Relaxed structures: AlPO4

A uniaxial stress strained AlPO4 along [100]. Positive strain is tensile. The atoms and the rest of the lattice relaxed, so that the only stress is the imposed one.

AlPO4 (I-4), relaxed in GAM (VASP):
{"group": "I-4", "cell": {"a": 5.042, "c": 7.416}, "sites": [["Al", "2a", 0, 0, 0], ["O", "8g", 0.0948, 0.2694, 0.8675], ["P", "2d", 0, 0.5, 0.75]]}

AlPO4 (I-4), relaxed in N12-SX (VASP):
{"group": "I-4", "cell": {"a": 5.194, "c": 7.43}, "sites": [["Al", "2a", 0, 0, 0], ["O", "8g", 0.0492, 0.2674, 0.8669], ["P", "2d", 0, 0.5, 0.75]]}

AlPO4 (I-4), relaxed in LDA (SIESTA):
{"group": "I-4", "cell": {"a": 4.727, "c": 7.322}, "sites": [["Al", "2a", 0, 0, 0], ["O", "8g", 0.1401, 0.2715, 0.8683], ["P", "2d", 0, 0.5, 0.75]]}

AlPO4 (I-4), +0.75% uniaxial strain along [100], relaxed in HSE06 (VASP) (doubtful: two programs disagree under PBEsol):
{"group": "C2", "cell": {"a": 7.234, "b": 7.389, "c": 5.107, "beta": 134.88}, "sites": [["Al", "2a", 0, 0.9996, 0], ["O", "4c", 0.077, 0.1327, 0.3456], ["O", "4c", 0.2309, 0.3675, 0.8078], ["P", "2b", 0, 0.2502, 0.5]]}

AlPO4 (I-4), +0.75% uniaxial strain along [100], relaxed in PBEsol (VASP) (doubtful: two programs disagree under PBEsol):
{"group": "C2", "cell": {"a": 7.182, "b": 7.401, "c": 5.07, "beta": 134.89}, "sites": [["Al", "2a", 0, 0.9996, 0], ["O", "4c", 0.0909, 0.1322, 0.3597], ["O", "4c", 0.2307, 0.3679, 0.8215], ["P", "2b", 0, 0.2501, 0.5]]}

AlPO4 (I-4), +0.75% uniaxial strain along [100], relaxed in r2SCAN (VASP) (doubtful: two programs disagree under PBEsol):
{"group": "C2", "cell": {"a": 7.122, "b": 7.37, "c": 5.028, "beta": 134.89}, "sites": [["Al", "2a", 0, 0.9996, 0], ["O", "4c", 0.093, 0.1323, 0.3624], ["O", "4c", 0.2302, 0.3678, 0.8232], ["P", "2b", 0, 0.2502, 0.5]]}

AlPO4 (I-4), +0.75% uniaxial strain along [100], relaxed in GAM (VASP):
{"group": "C2", "cell": {"a": 7.166, "b": 7.397, "c": 5.059, "beta": 134.88}, "sites": [["Al", "2a", 0, 0.9996, 0], ["O", "4c", 0.0916, 0.1324, 0.3608], ["O", "4c", 0.2304, 0.3678, 0.8219], ["P", "2b", 0, 0.2502, 0.5]]}

AlPO4 (I-4), +0.75% uniaxial strain along [100], relaxed in N12-SX (VASP):
{"group": "C2", "cell": {"a": 7.39, "b": 7.419, "c": 5.22, "beta": 134.9}, "sites": [["Al", "2a", 0, 0.9997, 0], ["O", "4c", 0.0407, 0.133, 0.3078], ["O", "4c", 0.2324, 0.3671, 0.7731], ["P", "2b", 0, 0.2501, 0.5]]}

AlPO4 (I-4), +0.75% uniaxial strain along [100], relaxed in LDA (SIESTA):
{"group": "C2", "cell": {"a": 6.722, "b": 7.306, "c": 4.747, "beta": 134.91}, "sites": [["Al", "2a", 0, 0.9996, 0], ["O", "4c", 0.1373, 0.1316, 0.4086], ["O", "4c", 0.2283, 0.3685, 0.8658], ["P", "2b", 0, 0.2501, 0.5]]}

AlPO4 (I-4), +1.5% uniaxial strain along [100], relaxed in HSE06 (VASP) (doubtful: two programs disagree under PBEsol):
{"group": "C2", "cell": {"a": 7.272, "b": 7.37, "c": 5.125, "beta": 134.76}, "sites": [["Al", "2a", 0, 0.9991, 0], ["O", "4c", 0.0733, 0.1325, 0.3417], ["O", "4c", 0.2306, 0.3678, 0.8036], ["P", "2b", 0, 0.2503, 0.5]]}

AlPO4 (I-4), +1.5% uniaxial strain along [100], relaxed in PBEsol (VASP) (doubtful: two programs disagree under PBEsol):
{"group": "C2", "cell": {"a": 7.221, "b": 7.385, "c": 5.089, "beta": 134.77}, "sites": [["Al", "2a", 0, 0.9991, 0], ["O", "4c", 0.0871, 0.1321, 0.3558], ["O", "4c", 0.2305, 0.3682, 0.8175], ["P", "2b", 0, 0.2503, 0.5]]}

AlPO4 (I-4), +1.5% uniaxial strain along [100], relaxed in r2SCAN (VASP) (doubtful: two programs disagree under PBEsol):
{"group": "C2", "cell": {"a": 7.16, "b": 7.352, "c": 5.046, "beta": 134.77}, "sites": [["Al", "2a", 0, 0.9991, 0], ["O", "4c", 0.0895, 0.1322, 0.3587], ["O", "4c", 0.2299, 0.3681, 0.8194], ["P", "2b", 0, 0.2503, 0.5]]}

AlPO4 (I-4), +1.5% uniaxial strain along [100], relaxed in GAM (VASP):
{"group": "C2", "cell": {"a": 7.204, "b": 7.375, "c": 5.076, "beta": 134.75}, "sites": [["Al", "2a", 0, 0.9991, 0], ["O", "4c", 0.0884, 0.1322, 0.3575], ["O", "4c", 0.23, 0.3681, 0.8184], ["P", "2b", 0, 0.2503, 0.5]]}

AlPO4 (I-4), +1.5% uniaxial strain along [100], relaxed in N12-SX (VASP):
{"group": "C2", "cell": {"a": 7.434, "b": 7.407, "c": 5.242, "beta": 134.81}, "sites": [["Al", "2a", 0, 0.9992, 0], ["O", "4c", 0.0316, 0.133, 0.2985], ["O", "4c", 0.2323, 0.3673, 0.7637], ["P", "2b", 0, 0.2503, 0.5]]}

AlPO4 (I-4), +1.5% uniaxial strain along [100], relaxed in LDA (SIESTA):
{"group": "C2", "cell": {"a": 6.757, "b": 7.272, "c": 4.76, "beta": 134.77}, "sites": [["Al", "2a", 0, 0.9991, 0], ["O", "4c", 0.1354, 0.1314, 0.4067], ["O", "4c", 0.2278, 0.3689, 0.8637], ["P", "2b", 0, 0.2503, 0.5]]}

AlPO4 (I-4), +2.25% uniaxial strain along [100], relaxed in HSE06 (VASP) (doubtful: two programs disagree under PBEsol):
{"group": "C2", "cell": {"a": 7.31, "b": 7.35, "c": 5.142, "beta": 134.63}, "sites": [["Al", "2a", 0, 0.9986, 0], ["O", "4c", 0.0692, 0.1324, 0.3374], ["O", "4c", 0.2303, 0.3681, 0.7991], ["P", "2b", 0, 0.2505, 0.5]]}

AlPO4 (I-4), +2.25% uniaxial strain along [100], relaxed in PBEsol (VASP) (doubtful: two programs disagree under PBEsol):
{"group": "C2", "cell": {"a": 7.259, "b": 7.367, "c": 5.108, "beta": 134.65}, "sites": [["Al", "2a", 0, 0.9987, 0], ["O", "4c", 0.0835, 0.1319, 0.352], ["O", "4c", 0.2302, 0.3685, 0.8135], ["P", "2b", 0, 0.2505, 0.5]]}

AlPO4 (I-4), +2.25% uniaxial strain along [100], relaxed in r2SCAN (VASP) (doubtful: two programs disagree under PBEsol):
{"group": "C2", "cell": {"a": 7.199, "b": 7.334, "c": 5.065, "beta": 134.65}, "sites": [["Al", "2a", 0, 0.9987, 0], ["O", "4c", 0.086, 0.1321, 0.3549], ["O", "4c", 0.2297, 0.3683, 0.8155], ["P", "2b", 0, 0.2505, 0.5]]}

AlPO4 (I-4), +2.25% uniaxial strain along [100], relaxed in GAM (VASP):
{"group": "C2", "cell": {"a": 7.241, "b": 7.354, "c": 5.092, "beta": 134.62}, "sites": [["Al", "2a", 0, 0.9986, 0], ["O", "4c", 0.0853, 0.1321, 0.3542], ["O", "4c", 0.2297, 0.3684, 0.8148], ["P", "2b", 0, 0.2505, 0.5]]}

AlPO4 (I-4), +2.25% uniaxial strain along [100], relaxed in N12-SX (VASP):
{"group": "C2", "cell": {"a": 7.48, "b": 7.397, "c": 5.266, "beta": 134.74}, "sites": [["Al", "2a", 0, 0.9988, 0], ["O", "4c", 0.0176, 0.1329, 0.2843], ["O", "4c", 0.2321, 0.3675, 0.7496], ["P", "2b", 0, 0.2504, 0.5]]}

AlPO4 (I-4), +2.25% uniaxial strain along [100], relaxed in LDA (SIESTA):
{"group": "C2", "cell": {"a": 6.79, "b": 7.249, "c": 4.774, "beta": 134.63}, "sites": [["Al", "2a", 0, 0.9986, 0], ["O", "4c", 0.1332, 0.1313, 0.4043], ["O", "4c", 0.2274, 0.3692, 0.8611], ["P", "2b", 0, 0.2505, 0.5]]}

AlPO4 (I-4), +2.25% uniaxial strain along [100], other dimensions held, relaxed in HSE06 (VASP) (doubtful: two programs disagree under PBEsol):
{"group": "C2", "cell": {"a": 7.276, "b": 7.407, "c": 5.087, "beta": 134.36}, "sites": [["Al", "2a", 0, 0.9973, 0], ["O", "4c", 0.0714, 0.1331, 0.3387], ["O", "4c", 0.2301, 0.3678, 0.8012], ["P", "2b", 0, 0.2509, 0.5]]}

AlPO4 (I-4), +2.25% uniaxial strain along [100], other dimensions held, relaxed in PBEsol (VASP) (doubtful: two programs disagree under PBEsol):
{"group": "C2", "cell": {"a": 7.223, "b": 7.417, "c": 5.051, "beta": 134.36}, "sites": [["Al", "2a", 0, 0.9973, 0], ["O", "4c", 0.0857, 0.1327, 0.3532], ["O", "4c", 0.23, 0.3682, 0.8155], ["P", "2b", 0, 0.2509, 0.5]]}

AlPO4 (I-4), +2.25% uniaxial strain along [100], other dimensions held, relaxed in r2SCAN (VASP) (doubtful: two programs disagree under PBEsol):
{"group": "C2", "cell": {"a": 7.163, "b": 7.386, "c": 5.009, "beta": 134.36}, "sites": [["Al", "2a", 0, 0.9973, 0], ["O", "4c", 0.088, 0.1328, 0.356], ["O", "4c", 0.2295, 0.3681, 0.8175], ["P", "2b", 0, 0.2509, 0.5]]}

AlPO4 (I-4), +2.25% uniaxial strain along [100], other dimensions held, relaxed in GAM (VASP):
{"group": "C2", "cell": {"a": 7.209, "b": 7.415, "c": 5.04, "beta": 134.36}, "sites": [["Al", "2a", 0, 0.9974, 0], ["O", "4c", 0.0865, 0.1328, 0.3543], ["O", "4c", 0.2297, 0.368, 0.816], ["P", "2b", 0, 0.2509, 0.5]]}

AlPO4 (I-4), +2.25% uniaxial strain along [100], other dimensions held, relaxed in N12-SX (VASP):
{"group": "C2", "cell": {"a": 7.432, "b": 7.431, "c": 5.196, "beta": 134.36}, "sites": [["Al", "2a", 0, 0.9971, 0], ["O", "4c", 0.0305, 0.1335, 0.2962], ["O", "4c", 0.2315, 0.3674, 0.7617], ["P", "2b", 0, 0.251, 0.5]]}

AlPO4 (I-4), +2.25% uniaxial strain along [100], other dimensions held, relaxed in LDA (SIESTA):
{"group": "C2", "cell": {"a": 6.759, "b": 7.326, "c": 4.726, "beta": 134.36}, "sites": [["Al", "2a", 0, 0.9974, 0], ["O", "4c", 0.1333, 0.1321, 0.4032], ["O", "4c", 0.2276, 0.3688, 0.862], ["P", "2b", 0, 0.2508, 0.5]]}
